VScO3 (P63/mmc)

This crystal was modelled from VGaO3 (P63/mmc) by replacing Ga by Sc.

Method
VASP relaxed the cell in r2SCAN, with PBE PAW potentials (O, Sc_sv, V_sv), a 520 eV cutoff, Gaussian smearing of 0.1 eV. That geometry also served for the hybrid HSE06 (VASP).

Computing times, on virtual CPUs of a shared Intel Xeon server
Method | k-points | One run
r2SCAN (VASP) | 11×11×3 | not given
r2SCAN+rVV10 (VASP) | 11×11×3 | not given
HSE06 (VASP) | 6×6×2 | not given
PBEsol+DMFT (w2dynamics) | 16×16×4 | 6.5 min on 8 CPUs
One run is the wall time to compute the 10-atom cell from scratch, at fixed geometry with those k-points, plus any analysis of its bands, orbitals and charges, which differs between methods. DMFT's k-points and times are for primitive cells, which can have fewer atoms, and one run covers its bands and all the iterations of its loop.

The spins were started parallel, and another order may lie lower.

Structure
The crystal is hexagonal (P63/mmc). Its primitive cell in JSON:
{"lattice_angstrom": [[3.3612, 0.0, 0.0], [-1.6806, 2.9109, 0.0], [0.0, 0.0, 11.9509]], "species": ["O", "O", "O", "O", "O", "O", "V", "V", "Sc", "Sc"], "fractional": [[0.0, 0.0, 0.25], [0.0, 0.0, 0.75], [0.3333, 0.6667, 0.0738], [0.6667, 0.3333, 0.9262], [0.6667, 0.3333, 0.5738], [0.3333, 0.6667, 0.4262], [0.0, 0.0, 0.0], [0.0, 0.0, 0.5], [0.3333, 0.6667, 0.25], [0.6667, 0.3333, 0.75]]}

Properties
Band gap (eV): r2SCAN gives 0.60, HSE06 gives 2.87
Formation energy (eV/atom): r2SCAN gives −3.025
Spin moment per atom (μB): r2SCAN gives 0.40, HSE06 gives 0.40
Volume per atom (Å³): r2SCAN gives 11.69

In r2SCAN the valence edge is mainly V d; the conduction edge is mainly V d. The Bethe-Salpeter method HSE06+BSE in the program VASP has no result, as its attraction between an electron and a hole came out nearly as large as the gap, or larger. Dynamical mean-field theory (PBEsol+DMFT in w2dynamics; U = 5.8 eV and J = 0.64 eV on V d; a static U of 8 eV on O p) describes the paramagnet at 600 K. Such results depend on U and J, and a gap is typically 0.6 eV off. The paramagnet is an insulator, whose states are 88% V d just below the gap and 80% just above. It has a gap of about 2.1 eV and unscreened d moments of up to 2.0 μB.

Experiment
A sample of this composition has been made, with a cell that fits Pnma (Castillo-Martínez et al., 2011).

Stability
At 0 K, the machine-learned potential MACE-MPA-0 finds no imaginary vibration in a supercell of 40 atoms.